Relaxed structures: PbSiGe2

In PbSiGe2, every Si atom was replaced by Ti or Ta. Each began in the structure of PbSiGe2, and the atoms and the lattice relaxed within its symmetry.

PbSiGe2 (Pmm2), relaxed in RPBE (GPAW):
{"group": "Pmm2", "cell": {"a": 4.245, "b": 4.293, "c": 6.143}, "sites": [["Ge", "1a", 0, 0, 0.9743], ["Ge", "1b", 0, 0.5, 0.7448], ["Pb", "1c", 0.5, 0, 0.2572], ["Si", "1d", 0.5, 0.5, 0.5238]]}

PbSiGe2 (Pmm2), relaxed in AM05 (SIESTA):
{"group": "Pmm2", "cell": {"a": 4.185, "b": 4.23, "c": 6.045}, "sites": [["Ge", "1a", 0, 0, 0.9744], ["Ge", "1b", 0, 0.5, 0.7448], ["Pb", "1c", 0.5, 0, 0.2569], ["Si", "1d", 0.5, 0.5, 0.5239]]}

PbTaGe2 (Pmm2), unstable to distortion according to a learned potential, relaxed in RPBE (GPAW):
{"group": "Pmm2", "cell": {"a": 2.999, "b": 4.696, "c": 7.659}, "sites": [["Ge", "1a", 0, 0, 0.9986], ["Ge", "1c", 0.5, 0, 0.2895], ["Pb", "1b", 0, 0.5, 0.7742], ["Ta", "1d", 0.5, 0.5, 0.4377]]}

PbTaGe2 (Pmm2), unstable to distortion according to a learned potential, relaxed in AM05 (SIESTA):
{"group": "Pmm2", "cell": {"a": 2.933, "b": 4.687, "c": 7.41}, "sites": [["Ge", "1a", 0, 0, 0.9964], ["Ge", "1c", 0.5, 0, 0.2945], ["Pb", "1b", 0, 0.5, 0.7763], ["Ta", "1d", 0.5, 0.5, 0.4328]]}

PbTiGe2 (Pmm2), held on the lattice of PbSiGe2, relaxed in PBEsol (VASP):
{"group": "Pmm2", "cell": {"a": 4.145, "b": 4.188, "c": 5.989}, "sites": [["Ge", "1a", 0, 0, 0.9637], ["Ge", "1b", 0, 0.5, 0.7537], ["Pb", "1c", 0.5, 0, 0.2488], ["Ti", "1d", 0.5, 0.5, 0.5338]]}

PbTiGe2 (Pmm2), held on the lattice of PbSiGe2, relaxed in RPBE (GPAW):
{"group": "Pmm2", "cell": {"a": 4.245, "b": 4.293, "c": 6.143}, "sites": [["Ge", "1a", 0, 0, 0.9653], ["Ge", "1b", 0, 0.5, 0.7527], ["Pb", "1c", 0.5, 0, 0.2483], ["Ti", "1d", 0.5, 0.5, 0.5336]]}

PbTiGe2 (Pmm2), held on the lattice of PbSiGe2, relaxed in AM05 (SIESTA):
{"group": "Pmm2", "cell": {"a": 4.185, "b": 4.23, "c": 6.045}, "sites": [["Ge", "1a", 0, 0, 0.9641], ["Ge", "1b", 0, 0.5, 0.7519], ["Pb", "1c", 0.5, 0, 0.2495], ["Ti", "1d", 0.5, 0.5, 0.5345]]}
